Relaxed structures: Ca2PdAu

In Ca2PdAu, a fraction x of the Pd atoms was replaced by Sb. Every composition used one cell of 12 atoms with 3 of these sites, and the atoms and the lattice relaxed.

Ca2PdAu (Immm), relaxed in r2SCAN (our DFT code):
{"group": "Immm", "cell": {"a": 5.02, "b": 5.033, "c": 7.14}, "sites": [["Au", "2c", 0, 0, 0.5], ["Ca", "4j", 0, 0.5, 0.25], ["Pd", "2a", 0, 0, 0]]}

Ca2PdAu (Immm), relaxed in PBEsol (our DFT code):
{"group": "Immm", "cell": {"a": 4.968, "b": 4.98, "c": 7.07}, "sites": [["Au", "2c", 0, 0, 0.5], ["Ca", "4j", 0, 0.5, 0.25], ["Pd", "2a", 0, 0, 0]]}

Ca2PdAu (Immm), relaxed in OFR2 (VASP):
{"group": "Immm", "cell": {"a": 4.981, "b": 4.991, "c": 7.083}, "sites": [["Au", "2c", 0, 0, 0.5], ["Ca", "4j", 0, 0.5, 0.25], ["Pd", "2a", 0, 0, 0]]}

Ca2PdAu (Immm), relaxed in r2SCAN+D3(BJ) (our DFT code):
{"group": "Immm", "cell": {"a": 4.975, "b": 4.983, "c": 7.084}, "sites": [["Au", "2c", 0, 0, 0.5], ["Ca", "4j", 0, 0.5, 0.25], ["Pd", "2a", 0, 0, 0]]}

Ca2PdAu (Immm), relaxed in HSE06 (our DFT code):
{"group": "Immm", "cell": {"a": 5.088, "b": 5.093, "c": 7.198}, "sites": [["Au", "2c", 0, 0, 0.5], ["Ca", "4j", 0, 0.5, 0.25], ["Pd", "2a", 0, 0, 0]]}

Ca6Pd2SbAu3 (Immm), relaxed in PBEsol (our DFT code):
{"group": "Immm", "cell": {"a": 5.005, "b": 7.262, "c": 15.14}, "sites": [["Au", "2d", 0, 0.5, 0], ["Au", "4j", 0, 0.5, 0.3309], ["Ca", "4h", 0, 0.2384, 0.5], ["Ca", "8l", 0, 0.255, 0.17], ["Pd", "4i", 0, 0, 0.3344], ["Sb", "2a", 0, 0, 0]]}

Ca6Pd2SbAu3 (Immm), relaxed in OFR2 (VASP):
{"group": "Immm", "cell": {"a": 5.012, "b": 7.275, "c": 15.211}, "sites": [["Au", "2d", 0, 0.5, 0], ["Au", "4j", 0, 0.5, 0.3281], ["Ca", "4h", 0, 0.2394, 0.5], ["Ca", "8l", 0, 0.2544, 0.1694], ["Pd", "4i", 0, 0, 0.3346], ["Sb", "2a", 0, 0, 0]]}

Ca6Pd2SbAu3 (Immm), relaxed in r2SCAN+D3(BJ) (our DFT code):
{"group": "Immm", "cell": {"a": 5.009, "b": 7.291, "c": 15.19}, "sites": [["Au", "2d", 0, 0.5, 0], ["Au", "4j", 0, 0.5, 0.3285], ["Ca", "4h", 0, 0.2392, 0.5], ["Ca", "8l", 0, 0.2545, 0.1695], ["Pd", "4i", 0, 0, 0.3349], ["Sb", "2a", 0, 0, 0]]}

Ca6Pd2SbAu3 (Immm), relaxed in HSE06 (our DFT code):
{"group": "Immm", "cell": {"a": 5.098, "b": 7.383, "c": 15.539}, "sites": [["Au", "2d", 0, 0.5, 0], ["Au", "4j", 0, 0.5, 0.3264], ["Ca", "4h", 0, 0.2406, 0.5], ["Ca", "8l", 0, 0.2538, 0.1685], ["Pd", "4i", 0, 0, 0.3351], ["Sb", "2a", 0, 0, 0]]}

Ca6PdSb2Au3 (Immm), relaxed in PBEsol (our DFT code):
{"group": "Immm", "cell": {"a": 5.088, "b": 7.317, "c": 15.578}, "sites": [["Au", "2b", 0, 0.5, 0.5], ["Au", "4j", 0, 0.5, 0.1539], ["Ca", "4g", 0, 0.2542, 0], ["Ca", "8l", 0, 0.2443, 0.3401], ["Pd", "2c", 0, 0, 0.5], ["Sb", "4i", 0, 0, 0.1721]]}

Ca6PdSb2Au3 (Immm), relaxed in r2SCAN+D3(BJ) (our DFT code):
{"group": "Immm", "cell": {"a": 5.088, "b": 7.35, "c": 15.75}, "sites": [["Au", "2b", 0, 0.5, 0.5], ["Au", "4j", 0, 0.5, 0.1473], ["Ca", "4g", 0, 0.2503, 0], ["Ca", "8l", 0, 0.2444, 0.3403], ["Pd", "2c", 0, 0, 0.5], ["Sb", "4i", 0, 0, 0.1733]]}

Ca2SbAu (I4/mmm), relaxed in r2SCAN (our DFT code):
{"group": "I4/mmm", "cell": {"a": 5.294, "c": 7.485}, "sites": [["Au", "2b", 0, 0, 0.5], ["Ca", "4d", 0, 0.5, 0.25], ["Sb", "2a", 0, 0, 0]]}

Ca2SbAu (I4/mmm), relaxed in OFR2 (VASP):
{"group": "I4/mmm", "cell": {"a": 5.241, "c": 7.409}, "sites": [["Au", "2b", 0, 0, 0.5], ["Ca", "4d", 0, 0.5, 0.25], ["Sb", "2a", 0, 0, 0]]}

Ca2SbAu (started in I4/mmm), relaxed in r2SCAN+D3(BJ) (our DFT code):
{"group": "Immm", "cell": {"a": 5.249, "b": 5.249, "c": 7.419}, "sites": [["Au", "2c", 0, 0, 0.5], ["Ca", "4j", 0, 0.5, 0.2501], ["Sb", "2a", 0, 0, 0]]}
